Relaxed structures: YSc5N6

In YSc5N6, a fraction x of the Sc atoms was replaced by Al. Every composition used one cell of 12 atoms with 5 of these sites, and the atoms and the lattice relaxed.

YSc3Al2N6 (Pm), relaxed in PBEsol (VASP):
{"group": "Pm", "cell": {"a": 5.494, "b": 3.148, "c": 7.878, "beta": 91.64}, "sites": [["Al", "1a", 0.1908, 0, 0.8601], ["Al", "1a", 0.5423, 0, 0.4521], ["N", "1a", 0.2128, 0, 0.3415], ["N", "1a", 0.4998, 0, 0.0036], ["N", "1a", 0.7623, 0, 0.6452], ["N", "1b", 0.0031, 0.5, 0.003], ["N", "1b", 0.2803, 0.5, 0.7284], ["N", "1b", 0.6695, 0.5, 0.3255], ["Sc", "1a", 0.8361, 0, 0.1475], ["Sc", "1b", 0.3412, 0.5, 0.1641], ["Sc", "1b", 0.6407, 0.5, 0.8152], ["Y", "1b", 0.0211, 0.5, 0.5139]]}
